Relaxed structures: NbP

Biaxial strain was applied to NbP in the (001) plane. Positive strain is tensile. The atoms and the rest of the lattice relaxed, so that the only stress is the imposed one.

NbP (I41md), +1% biaxial strain in the (001) plane, relaxed in PBE (GPAW):
{"group": "I4_1md", "cell": {"a": 3.375, "c": 11.318}, "sites": [["Nb", "4a", 0, 0, 0.4996], ["P", "4a", 0, 0, 0.9178]]}

NbP (I41md), +2% biaxial strain in the (001) plane, relaxed in PBE (GPAW):
{"group": "I4_1md", "cell": {"a": 3.409, "c": 11.224}, "sites": [["Nb", "4a", 0, 0, 0.4992], ["P", "4a", 0, 0, 0.9182]]}

NbP (I41md), +3% biaxial strain in the (001) plane, relaxed in PBE (GPAW):
{"group": "I4_1md", "cell": {"a": 3.442, "c": 11.145}, "sites": [["Nb", "4a", 0, 0, 0.4989], ["P", "4a", 0, 0, 0.9185]]}

NbP (I41md), +3% biaxial strain in the (001) plane, other dimensions held, relaxed in PBE (GPAW):
{"group": "I4_1md", "cell": {"a": 3.442, "c": 11.445}, "sites": [["Nb", "4a", 0, 0, 0.4996], ["P", "4a", 0, 0, 0.9178]]}
